Crystal record: Sn2LaNbO6 (P4/mmm)

This crystal was built from Sn2BiNbO6 (Pmmm; itself made from PbTiO3 by substitution) by replacing Bi by La.

Method
PBE: plane-wave DFT (VASP), gave the structure
MACE-MPA-0: machine-learned potential, relaxed for itself

Computing times, on virtual CPUs of a shared server
Method | k-points | One run
PBE (VASP) | 8×8×4 | 2.6 min on 2 CPUs
SCAN (VASP) | 8×8×4 | 4.2 min on 4 CPUs
MACE-MPA-0 | n/a | under 1 s on 1 CPU
One run is the wall time to compute the 10-atom cell from scratch, at fixed geometry with those k-points, plus any analysis of its bands, orbitals and charges, which differs between methods.

A machine-learned potential finds that this structure, once disturbed, distorts and gains at least 461 meV per atom.

Structure
data_Sn2LaNbO6
_symmetry_space_group_name_H-M 'P4/mmm'
_symmetry_Int_Tables_number 123
_cell_length_a 4.366
_cell_length_b 4.366
_cell_length_c 8.609
_cell_angle_alpha 90
_cell_angle_beta 90
_cell_angle_gamma 90
loop_
_atom_site_label
_atom_site_fract_x
_atom_site_fract_y
_atom_site_fract_z
O1 0.5 0.5 0.2799
O2 0 0.5 0
O3 0 0.5 0.5
Nb1 0.5 0.5 0.5
Sn1 0 0 0.2387
La1 0.5 0.5 0

La has 6 O at 2.18 to 2.41 Å; Nb has 6 O at 1.89 to 2.18 Å.

Properties
Property | Method and value
Formation energy (eV/atom) | PBE gives −1.803, MACE-MPA-0 gives −1.931
Volume per atom (Å³) | PBE gives 16.41, MACE-MPA-0 gives 16.39

It has no band gap in PBE.

Stability
At 0 K, MACE-MPA-0 finds it unstable, with imaginary vibration at the zone centre (down to 368i cm⁻¹).